Relaxed structures: PbRuTeO6

Films of PbRuTeO6 with (11-20) faces were cut to different thicknesses. Each has the bulk's composition, and bare surfaces. Indices refer to the conventional cell of the ordered crystal (P312). The in-plane lattice was held at the bulk's, and all atoms relaxed.

The (11-20) surface of PbRuTeO6 (P312), 5.3 Å film, spin-polarized, relaxed in PBEsol:
18
Lattice="5.3057 0 0 0 9.1169 0 0 0 17.6315" pbc="T T F"
O 3.364 2.459 6.198
O 4.063 6.168 6.794
Te 2.827 7.519 7.179
O 4.089 9.084 7.294
Ru 3.055 1.589 7.583
O 1.69 0.381 7.79
Pb 5.115 4.618 8.097
O 1.938 2.813 8.542
O 1.213 6.395 8.543
O 4.092 1.837 9.088
O 3.368 7.371 9.089
Pb 0.191 0.059 9.535
O 3.616 4.94 9.842
Ru 2.251 6.147 10.049
O 1.216 4.526 10.337
Te 2.478 2.961 10.452
O 1.243 1.609 10.838
O 1.941 7.017 11.434

The (11-20) surface of PbRuTeO6 (P312), 7.9 Å film, spin-polarized, relaxed in PBEsol:
27
Lattice="5.3057 0 0 0 9.1169 0 0 0 20.2632" pbc="T T F"
O 2.235 2.485 6.255
O 4.237 6.406 6.625
O 3.549 0.11 6.793
Te 2.843 7.491 7.267
Ru 2.362 1.467 7.59
Pb 0.033 4.725 7.641
O 1.303 0.094 8.018
O 1.287 2.666 8.776
O 1.364 6.201 8.778
O 3.652 1.784 8.898
O 3.556 7.594 9.079
O 3.594 4.591 9.265
Te 2.653 3.068 10.132
Ru 2.653 6.115 10.132
Pb 0 8.994 10.132
O 1.711 4.591 10.998
O 1.75 7.594 11.184
O 1.654 1.784 11.366
O 4.019 2.666 11.487
O 3.942 6.201 11.485
O 4.003 0.094 12.245
Pb 5.273 4.725 12.622
Ru 2.943 1.467 12.673
Te 2.462 7.491 12.996
O 1.757 0.11 13.47
O 1.069 6.406 13.638
O 3.071 2.485 14.008

The (11-20) surface of PbRuTeO6 (P312), 10.5 Å film, spin-polarized, relaxed in PBEsol:
36
Lattice="5.3057 0 0 0 9.1169 0 0 0 22.8948" pbc="T T F"
O 2.717 2.485 6.235
O 4.263 6.38 6.71
O 3.867 0.092 7.153
Te 2.855 7.504 7.268
Ru 2.663 1.538 7.612
Pb 5.214 4.626 7.691
O 1.481 0.208 7.892
O 1.37 6.118 8.574
O 1.478 2.676 8.677
O 3.81 1.874 9.057
O 3.422 7.537 9.136
O 3.605 4.623 9.429
Pb 5.3 9.076 9.88
Ru 2.456 6.061 10.094
Te 2.629 3.064 10.247
O 1.507 4.536 10.896
O 1.673 1.664 11.2
O 1.421 7.431 11.153
O 3.885 2.872 11.741
O 3.633 6.223 11.695
O 3.798 9.094 11.999
Te 2.677 7.622 12.647
Ru 2.849 1.502 12.801
Pb 0.005 4.518 13.015
O 1.701 0.064 13.466
O 1.884 2.979 13.759
O 1.495 6.432 13.838
O 3.828 7.234 14.218
O 3.936 1.56 14.321
O 3.824 4.767 15.003
Pb 0.092 0.068 15.204
Ru 2.643 6.096 15.283
Te 2.451 2.946 15.627
O 1.439 4.65 15.742
O 1.043 1.822 16.185
O 2.588 7.043 16.66
